Relaxed structures: HfIrCu

Biaxial strain was applied to HfIrCu in the (010) plane. Positive strain is tensile. Indices refer to the conventional cell of the ordered crystal (Cmcm). The atoms and the rest of the lattice relaxed, so that the only stress is the imposed one.

HfIrCu (Cmcm), relaxed in vdW-DF3-opt1 (Quantum ESPRESSO):
{"group": "Cmcm", "cell": {"a": 4.193, "b": 9.001, "c": 5.035}, "sites": [["Cu", "4a", 0, 0, 0], ["Hf", "4c", 0, 0.2883, 0.75], ["Ir", "4c", 0, 0.3994, 0.25]]}

HfIrCu (Cmcm), relaxed in AM05 (VASP):
{"group": "Cmcm", "cell": {"a": 4.178, "b": 8.985, "c": 5.016}, "sites": [["Cu", "4a", 0, 0, 0], ["Hf", "4c", 0, 0.2878, 0.75], ["Ir", "4c", 0, 0.401, 0.25]]}

HfIrCu (Cmcm), relaxed in HSE12+SOC (our DFT code):
{"group": "Cmcm", "cell": {"a": 4.201, "b": 9.054, "c": 5.093}, "sites": [["Cu", "4a", 0, 0, 0], ["Hf", "4c", 0, 0.2865, 0.75], ["Ir", "4c", 0, 0.4019, 0.25]]}

HfIrCu (Cmcm), -1.6% biaxial strain in the (010) plane, relaxed in r2SCAN (our DFT code):
{"group": "Cmcm", "cell": {"a": 4.127, "b": 9.261, "c": 4.977}, "sites": [["Cu", "4a", 0, 0, 0], ["Hf", "4c", 0, 0.2875, 0.25], ["Ir", "4c", 0, 0.4004, 0.75]]}

HfIrCu (Cmcm), -1.6% biaxial strain in the (010) plane, relaxed in PBEsol (our DFT code):
{"group": "Cmcm", "cell": {"a": 4.114, "b": 9.195, "c": 4.943}, "sites": [["Cu", "4a", 0, 0, 0], ["Hf", "4c", 0, 0.2874, 0.25], ["Ir", "4c", 0, 0.4017, 0.75]]}

HfIrCu (Cmcm), -1.6% biaxial strain in the (010) plane, relaxed in vdW-DF3-opt1 (Quantum ESPRESSO):
{"group": "Cmcm", "cell": {"a": 4.126, "b": 9.173, "c": 4.954}, "sites": [["Cu", "4a", 0, 0, 0], ["Hf", "4c", 0, 0.2881, 0.25], ["Ir", "4c", 0, 0.3995, 0.75]]}

HfIrCu (Cmcm), -1.6% biaxial strain in the (010) plane, relaxed in AM05 (VASP):
{"group": "Cmcm", "cell": {"a": 4.112, "b": 9.15, "c": 4.936}, "sites": [["Cu", "4a", 0, 0, 0], ["Hf", "4c", 0, 0.2877, 0.25], ["Ir", "4c", 0, 0.4011, 0.75]]}

HfIrCu (Cmcm), -1.6% biaxial strain in the (010) plane, relaxed in HSE06 (our DFT code):
{"group": "Cmcm", "cell": {"a": 4.145, "b": 9.254, "c": 4.995}, "sites": [["Cu", "4a", 0, 0, 0], ["Hf", "4c", 0, 0.2876, 0.25], ["Ir", "4c", 0, 0.3999, 0.75]]}

HfIrCu (Cmcm), -1.6% biaxial strain in the (010) plane, relaxed in HSE12+SOC (our DFT code):
{"group": "Cmcm", "cell": {"a": 4.133, "b": 9.23, "c": 5.013}, "sites": [["Cu", "4a", 0, 0, 0], ["Hf", "4c", 0, 0.287, 0.25], ["Ir", "4c", 0, 0.4012, 0.75]]}

HfIrCu (Cmcm), -0.8% biaxial strain in the (010) plane, relaxed in r2SCAN (our DFT code):
{"group": "Cmcm", "cell": {"a": 4.16, "b": 9.172, "c": 5.018}, "sites": [["Cu", "4a", 0, 0, 0], ["Hf", "4c", 0, 0.2876, 0.25], ["Ir", "4c", 0, 0.4006, 0.75]]}

HfIrCu (Cmcm), -0.8% biaxial strain in the (010) plane, relaxed in PBEsol (our DFT code):
{"group": "Cmcm", "cell": {"a": 4.147, "b": 9.11, "c": 4.984}, "sites": [["Cu", "4a", 0, 0, 0], ["Hf", "4c", 0, 0.2874, 0.25], ["Ir", "4c", 0, 0.4018, 0.75]]}

HfIrCu (Cmcm), -0.8% biaxial strain in the (010) plane, relaxed in vdW-DF3-opt1 (Quantum ESPRESSO):
{"group": "Cmcm", "cell": {"a": 4.16, "b": 9.085, "c": 4.994}, "sites": [["Cu", "4a", 0, 0, 0], ["Hf", "4c", 0, 0.2882, 0.25], ["Ir", "4c", 0, 0.3995, 0.75]]}

HfIrCu (Cmcm), -0.8% biaxial strain in the (010) plane, relaxed in AM05 (VASP):
{"group": "Cmcm", "cell": {"a": 4.145, "b": 9.066, "c": 4.976}, "sites": [["Cu", "4a", 0, 0, 0], ["Hf", "4c", 0, 0.2877, 0.25], ["Ir", "4c", 0, 0.4012, 0.75]]}

HfIrCu (Cmcm), -0.8% biaxial strain in the (010) plane, relaxed in HSE06 (our DFT code):
{"group": "Cmcm", "cell": {"a": 4.179, "b": 9.167, "c": 5.035}, "sites": [["Cu", "4a", 0, 0, 0], ["Hf", "4c", 0, 0.2876, 0.25], ["Ir", "4c", 0, 0.4, 0.75]]}

HfIrCu (Cmcm), -0.8% biaxial strain in the (010) plane, relaxed in HSE12+SOC (our DFT code):
{"group": "Cmcm", "cell": {"a": 4.167, "b": 9.141, "c": 5.054}, "sites": [["Cu", "4a", 0, 0, 0], ["Hf", "4c", 0, 0.2868, 0.75], ["Ir", "4c", 0, 0.4016, 0.25]]}

HfIrCu (Cmcm), +0.8% biaxial strain in the (010) plane, relaxed in r2SCAN (our DFT code):
{"group": "Cmcm", "cell": {"a": 4.227, "b": 9.005, "c": 5.099}, "sites": [["Cu", "4a", 0, 0, 0], ["Hf", "4c", 0, 0.2876, 0.75], ["Ir", "4c", 0, 0.4005, 0.25]]}

HfIrCu (Cmcm), +0.8% biaxial strain in the (010) plane, relaxed in PBEsol (our DFT code):
{"group": "Cmcm", "cell": {"a": 4.214, "b": 8.95, "c": 5.064}, "sites": [["Cu", "4a", 0, 0, 0], ["Hf", "4c", 0, 0.2875, 0.75], ["Ir", "4c", 0, 0.4015, 0.25]]}

HfIrCu (Cmcm), +0.8% biaxial strain in the (010) plane, relaxed in vdW-DF3-opt1 (Quantum ESPRESSO):
{"group": "Cmcm", "cell": {"a": 4.227, "b": 8.919, "c": 5.075}, "sites": [["Cu", "4a", 0, 0, 0], ["Hf", "4c", 0, 0.2884, 0.75], ["Ir", "4c", 0, 0.3991, 0.25]]}

HfIrCu (Cmcm), +0.8% biaxial strain in the (010) plane, relaxed in AM05 (VASP):
{"group": "Cmcm", "cell": {"a": 4.212, "b": 8.906, "c": 5.056}, "sites": [["Cu", "4a", 0, 0, 0], ["Hf", "4c", 0, 0.2879, 0.75], ["Ir", "4c", 0, 0.4008, 0.25]]}

HfIrCu (Cmcm), +0.8% biaxial strain in the (010) plane, relaxed in HSE06 (our DFT code):
{"group": "Cmcm", "cell": {"a": 4.246, "b": 9.003, "c": 5.116}, "sites": [["Cu", "4a", 0, 0, 0], ["Hf", "4c", 0, 0.2878, 0.75], ["Ir", "4c", 0, 0.3999, 0.25]]}

HfIrCu (Cmcm), +0.8% biaxial strain in the (010) plane, relaxed in HSE12+SOC (our DFT code):
{"group": "Cmcm", "cell": {"a": 4.234, "b": 8.974, "c": 5.135}, "sites": [["Cu", "4a", 0, 0, 0], ["Hf", "4c", 0, 0.2863, 0.75], ["Ir", "4c", 0, 0.402, 0.25]]}

HfIrCu (Cmcm), +1.6% biaxial strain in the (010) plane, relaxed in r2SCAN (our DFT code):
{"group": "Cmcm", "cell": {"a": 4.261, "b": 8.925, "c": 5.139}, "sites": [["Cu", "4a", 0, 0, 0], ["Hf", "4c", 0, 0.2877, 0.75], ["Ir", "4c", 0, 0.4003, 0.25]]}

HfIrCu (Cmcm), +1.6% biaxial strain in the (010) plane, relaxed in PBEsol (our DFT code):
{"group": "Cmcm", "cell": {"a": 4.247, "b": 8.873, "c": 5.104}, "sites": [["Cu", "4a", 0, 0, 0], ["Hf", "4c", 0, 0.2876, 0.75], ["Ir", "4c", 0, 0.4011, 0.25]]}

HfIrCu (Cmcm), +1.6% biaxial strain in the (010) plane, relaxed in vdW-DF3-opt1 (Quantum ESPRESSO):
{"group": "Cmcm", "cell": {"a": 4.26, "b": 8.84, "c": 5.115}, "sites": [["Cu", "4a", 0, 0, 0], ["Hf", "4c", 0, 0.2886, 0.75], ["Ir", "4c", 0, 0.3987, 0.25]]}

HfIrCu (Cmcm), +1.6% biaxial strain in the (010) plane, relaxed in AM05 (VASP):
{"group": "Cmcm", "cell": {"a": 4.245, "b": 8.83, "c": 5.097}, "sites": [["Cu", "4a", 0, 0, 0], ["Hf", "4c", 0, 0.288, 0.75], ["Ir", "4c", 0, 0.4004, 0.25]]}

HfIrCu (Cmcm), +1.6% biaxial strain in the (010) plane, relaxed in HSE06 (our DFT code):
{"group": "Cmcm", "cell": {"a": 4.28, "b": 8.923, "c": 5.157}, "sites": [["Cu", "4a", 0, 0, 0], ["Hf", "4c", 0, 0.2879, 0.75], ["Ir", "4c", 0, 0.3997, 0.25]]}

HfIrCu (Cmcm), +1.6% biaxial strain in the (010) plane, relaxed in HSE12+SOC (our DFT code):
{"group": "Cmcm", "cell": {"a": 4.268, "b": 8.9, "c": 5.176}, "sites": [["Cu", "4a", 0, 0, 0], ["Hf", "4c", 0, 0.2863, 0.75], ["Ir", "4c", 0, 0.4018, 0.25]]}

HfIrCu (Cmcm), +1.6% biaxial strain in the (010) plane, other dimensions held, relaxed in r2SCAN (our DFT code):
{"group": "Cmcm", "cell": {"a": 4.261, "b": 9.087, "c": 5.139}, "sites": [["Cu", "4a", 0, 0, 0], ["Hf", "4c", 0, 0.2874, 0.75], ["Ir", "4c", 0, 0.4001, 0.25]]}

HfIrCu (Cmcm), +1.6% biaxial strain in the (010) plane, other dimensions held, relaxed in PBEsol (our DFT code):
{"group": "Cmcm", "cell": {"a": 4.247, "b": 9.029, "c": 5.104}, "sites": [["Cu", "4a", 0, 0, 0], ["Hf", "4c", 0, 0.2874, 0.75], ["Ir", "4c", 0, 0.4012, 0.25]]}

HfIrCu (Cmcm), +1.6% biaxial strain in the (010) plane, other dimensions held, relaxed in vdW-DF3-opt1 (Quantum ESPRESSO):
{"group": "Cmcm", "cell": {"a": 4.26, "b": 9.001, "c": 5.115}, "sites": [["Cu", "4a", 0, 0, 0], ["Hf", "4c", 0, 0.2882, 0.75], ["Ir", "4c", 0, 0.3987, 0.25]]}

HfIrCu (Cmcm), +1.6% biaxial strain in the (010) plane, other dimensions held, relaxed in AM05 (VASP):
{"group": "Cmcm", "cell": {"a": 4.245, "b": 8.985, "c": 5.097}, "sites": [["Cu", "4a", 0, 0, 0], ["Hf", "4c", 0, 0.2877, 0.75], ["Ir", "4c", 0, 0.4005, 0.25]]}

HfIrCu (Cmcm), +1.6% biaxial strain in the (010) plane, other dimensions held, relaxed in HSE06 (our DFT code):
{"group": "Cmcm", "cell": {"a": 4.28, "b": 9.084, "c": 5.157}, "sites": [["Cu", "4a", 0, 0, 0], ["Hf", "4c", 0, 0.2877, 0.75], ["Ir", "4c", 0, 0.3993, 0.25]]}

HfIrCu (Cmcm), +1.6% biaxial strain in the (010) plane, other dimensions held, relaxed in HSE12+SOC (our DFT code):
{"group": "Cmcm", "cell": {"a": 4.268, "b": 9.052, "c": 5.176}, "sites": [["Cu", "4a", 0, 0, 0], ["Hf", "4c", 0, 0.2862, 0.75], ["Ir", "4c", 0, 0.4015, 0.25]]}
